Crystal record: In3GaN2As2 (Amm2)

The starting structure is that of InAs (F-43m), with 1/4 of the In replaced by Ga and 1/2 of the As replaced by N in one ordered arrangement.

Our DFT code relaxed the cell in r2SCAN, with our DFT code's soft PAW datasets, plane waves to 500 eV, Gaussian smearing of 0.1 eV. A copy was also relaxed with the hybrid HSE06 (our DFT code) and PBEsol (our DFT code).

Computing times, on virtual CPUs of a shared AMD EPYC server
Method | k-points | One run
r2SCAN (our DFT code) | 10×6×6 | 2.4 min on 1 CPU
PBEsol (our DFT code) | 10×6×6 | 93 s on 1 CPU
r2SCAN+rVV10 (VASP) | 10×6×6 | not given
HSE06 (our DFT code) | 8×5×5 | 84 s on 4 CPUs
One run is the wall time to compute the 8-atom cell from scratch, at fixed geometry with those k-points, plus any analysis of its bands, orbitals and charges, which differs between methods.

The hardness isn't simulated, but is estimated as 0.151 times the shear modulus, by Teter's empirical rule. In tests on known covalent crystals, that was typically within 20% of the measured hardness, and at times 50% off. It leaves out the hardening of real samples by alloying, dopants and other defects. HSE06 tends to make a metal's bands too wide and its moments too large, so a GGA is often nearer to measurement.

{"space_group": "Amm2 (No. 38)", "abc_angstrom": [3.781, 7.78, 10.913], "angles": [90, 90, 90], "sites": [["N", "2a", 0, 0, 0.9979], ["N", "2a", 0, 0, 0.5102], ["Ga", "2b", 0.5, 0, 0.6018], ["As", "4e", 0.5, 0.2608, 0.242], ["In", "2b", 0.5, 0, 0.1015], ["In", "4d", 0, 0.2486, 0.4023]]}

Property | Method and value
Formation energy (eV/atom) | r2SCAN gives −0.042, HSE06 gives 0.060, PBEsol gives 0.069
Volume per atom (Å³) | r2SCAN gives 20.06, HSE06 gives 20.00, PBEsol gives 19.87
Bulk modulus (GPa) | HSE06 gives 91, PBEsol gives 86
Vickers hardness estimate (GPa) | HSE06 gives 5.8, PBEsol gives 4.6

It has no band gap in r2SCAN. It has none in HSE06 either. VdW-DF2 in the program VASP disagrees on the volume per atom, giving 22.66 Å³.

At 0 K, r2SCAN finds no imaginary vibration at the zone centre.